Relaxed structures: Au3In

Hydrostatic pressure was applied to Au3In. The atoms and the lattice relaxed at each pressure.

Au3In (Pmmn), relaxed in rMS-RPBEl (VASP) (doubtful: the k-mesh, or the interpolation on it, may be too coarse):
{"group": "Pmmn", "origin": 2, "cell": {"a": 4.689, "b": 5.967, "c": 5.178}, "sites": [["Au", "2a", 0.25, 0.25, 0.165], ["Au", "4e", 0.25, 0.0018, 0.6658], ["In", "2b", 0.25, 0.75, 0.169]]}

Au3In (Pmmn), at 3 GPa, relaxed in r2SCAN (our DFT code) (doubtful: the k-mesh, or the interpolation on it, may be too coarse):
{"group": "Pmmn", "origin": 2, "cell": {"a": 4.677, "b": 5.96, "c": 5.165}, "sites": [["Au", "2a", 0.25, 0.25, 0.1622], ["Au", "4e", 0.25, 0.0015, 0.6659], ["In", "2b", 0.25, 0.75, 0.1702]]}

Au3In (Pmmn), at 3 GPa, relaxed in PBEsol (our DFT code) (doubtful: the k-mesh, or the interpolation on it, may be too coarse):
{"group": "Pmmn", "origin": 2, "cell": {"a": 4.66, "b": 5.882, "c": 5.123}, "sites": [["Au", "2a", 0.25, 0.25, 0.1646], ["Au", "4e", 0.25, 0.0017, 0.6655], ["In", "2b", 0.25, 0.75, 0.1681]]}

Au3In (Pmmn), at 3 GPa, relaxed in rMS-RPBEl (VASP) (doubtful: the k-mesh, or the interpolation on it, may be too coarse):
{"group": "Pmmn", "origin": 2, "cell": {"a": 4.676, "b": 5.891, "c": 5.144}, "sites": [["Au", "2a", 0.25, 0.25, 0.1643], ["Au", "4e", 0.25, 0.0017, 0.6655], ["In", "2b", 0.25, 0.75, 0.1684]]}

Au3In (Pmmn), at 6 GPa, relaxed in r2SCAN (our DFT code) (doubtful: the k-mesh, or the interpolation on it, may be too coarse):
{"group": "Pmmn", "origin": 2, "cell": {"a": 4.661, "b": 5.909, "c": 5.125}, "sites": [["Au", "2a", 0.25, 0.25, 0.1622], ["Au", "4e", 0.25, 0.0014, 0.666], ["In", "2b", 0.25, 0.75, 0.17]]}

Au3In (Pmmn), at 6 GPa, relaxed in PBEsol (our DFT code) (doubtful: the k-mesh, or the interpolation on it, may be too coarse):
{"group": "Pmmn", "origin": 2, "cell": {"a": 4.646, "b": 5.828, "c": 5.093}, "sites": [["Au", "2a", 0.25, 0.25, 0.1639], ["Au", "4e", 0.25, 0.0016, 0.6654], ["In", "2b", 0.25, 0.75, 0.1679]]}

Au3In (Pmmn), at 6 GPa, relaxed in rMS-RPBEl (VASP) (doubtful: the k-mesh, or the interpolation on it, may be too coarse):
{"group": "Pmmn", "origin": 2, "cell": {"a": 4.664, "b": 5.831, "c": 5.113}, "sites": [["Au", "2a", 0.25, 0.25, 0.1635], ["Au", "4e", 0.25, 0.0016, 0.6655], ["In", "2b", 0.25, 0.75, 0.1688]]}

Au3In (Pmmn), at 9 GPa, relaxed in r2SCAN (our DFT code) (doubtful: the k-mesh, or the interpolation on it, may be too coarse):
{"group": "Pmmn", "origin": 2, "cell": {"a": 4.645, "b": 5.864, "c": 5.091}, "sites": [["Au", "2a", 0.25, 0.25, 0.1622], ["Au", "4e", 0.25, 0.0013, 0.666], ["In", "2b", 0.25, 0.75, 0.1698]]}

Au3In (Pmmn), at 9 GPa, relaxed in PBEsol (our DFT code) (doubtful: the k-mesh, or the interpolation on it, may be too coarse):
{"group": "Pmmn", "origin": 2, "cell": {"a": 4.637, "b": 5.769, "c": 5.069}, "sites": [["Au", "2a", 0.25, 0.25, 0.163], ["Au", "4e", 0.25, 0.0015, 0.6649], ["In", "2b", 0.25, 0.75, 0.1673]]}

Au3In (Pmmn), at 9 GPa, relaxed in r2SCAN+SOC (our DFT code) (doubtful: the k-mesh, or the interpolation on it, may be too coarse):
{"group": "Pmmn", "origin": 2, "cell": {"a": 4.647, "b": 5.818, "c": 5.09}, "sites": [["Au", "2a", 0.25, 0.25, 0.1623], ["Au", "4e", 0.25, 0.0016, 0.6654], ["In", "2b", 0.25, 0.75, 0.1685]]}

Au3In (Pmmn), at 9 GPa, relaxed in rMS-RPBEl (VASP) (doubtful: the k-mesh, or the interpolation on it, may be too coarse):
{"group": "Pmmn", "origin": 2, "cell": {"a": 4.65, "b": 5.78, "c": 5.085}, "sites": [["Au", "2a", 0.25, 0.25, 0.1629], ["Au", "4e", 0.25, 0.0015, 0.6652], ["In", "2b", 0.25, 0.75, 0.1683]]}

Au3In (Pmmn), at 9 GPa, relaxed in HSE06 (our DFT code) (doubtful: the k-mesh, or the interpolation on it, may be too coarse):
{"group": "Pmmn", "origin": 2, "cell": {"a": 4.708, "b": 5.744, "c": 5.117}, "sites": [["Au", "2a", 0.25, 0.25, 0.1585], ["Au", "4e", 0.25, 0.0013, 0.6619], ["In", "2b", 0.25, 0.75, 0.1649]]}
